VPtGa (P-62m)

This crystal was built from VIrGa (P-62m) by replacing Ir by Pt. Under r2SCAN, the cell relaxed in another spin state than its last run found. The relaxed state has a net moment of 3.8 μB per cell, against 5.9, and lies 0.057 eV per cell higher. The last r2SCAN run on this cell left a force of 0.21 eV/Å and a stress of 6.9 GPa, so it isn't at rest in the electronic state that this run found. That state may be a false one, with values that are far off. Relaxed with r2SCAN (VASP) in place of r2SCAN (our DFT code), this cell has proportions that differ by 5%, so its geometry is uncertain.

How was it computed?
r2SCAN: meta-GGA DFT (our DFT code), gave the structure
HSE06: hybrid DFT (our DFT code), relaxed for itself
PBEsol: plane-wave DFT (our DFT code), relaxed for itself

Computing times, on virtual CPUs of a shared AMD EPYC server
Method | k-points | One run
r2SCAN (our DFT code) | 5×5×11 | 2.3 min on 1 CPU
r2SCAN (VASP) | 5×5×11 | not given
PBEsol (our DFT code) | 5×5×11 | 54 s on 1 CPU
LAK (VASP) | 5×5×11 | not given
HSE06 (our DFT code) | 5×5×10 | 75 s on 12 CPUs
PBEsol+DMFT (w2dynamics) | 14×6×6 | not given
One run is the wall time to compute the 9-atom cell from scratch, at fixed geometry with those k-points, plus any analysis of its bands, orbitals and charges, which differs between methods. DMFT's k-points and times are for primitive cells, which can have fewer atoms, and one run covers its bands and all the iterations of its loop.

r2SCAN tends to overstate a metal's moments. HSE06 tends to make a metal's bands too wide and its moments too large, so a GGA is often nearer to measurement. The density of states is a broadened average over interpolated bands, and can be 20% or more from the value at the Fermi level itself. The spins were started parallel, and another order may lie lower.

Where are the atoms?
Hexagonal, P-62m (No. 189), with a = 7.383 Å, c = 2.769 Å
V 3f (0, 0.3696, 0)
Ga 3g (0, 0.7011, 1/2)
Pt 1a (0, 0, 0), 2d (1/3, 2/3, 1/2)

What does the calculation predict?
Property | Method and value
Formation energy (eV/atom) | r2SCAN gives −0.488, HSE06 gives −0.659, PBEsol gives −0.448
Spin moment per atom (μB) | r2SCAN gives 0.65, HSE06 gives 0.71, PBEsol gives 0.16
Volume per atom (Å³) | r2SCAN gives 14.52, HSE06 gives 15.16, PBEsol gives 14.15
Bulk modulus (GPa) | PBEsol gives 202
Density of states at E_F (states/eV per atom) | r2SCAN gives 0.82, HSE06 gives 0.34, PBEsol gives 0.98
Shear modulus (GPa) | PBEsol gives 69

It has no band gap in r2SCAN, and the states at the Fermi level are mainly V d. It has none in HSE06 either. In VASP, r2SCAN gives a volume per atom of 14.91 Å³ and a density of states at E_F of 0.91 states/eV per atom. The machine-learned potential MACE-MPA-0 disagrees on the bulk modulus, giving 145 GPa. Dynamical mean-field theory (PBEsol+DMFT in w2dynamics; U = 4.9 eV and J = 0.64 eV on V d) describes the paramagnet at 600 K. Such results depend on U and J. The paramagnet is a metal whose quasiparticles are damped, so its mass enhancement is rough. It has a mass enhancement of 1.9 and unscreened d moments of up to 1.0 μB.

What is known of its stability?
At 0 K, PBEsol finds no imaginary vibration at the zone centre.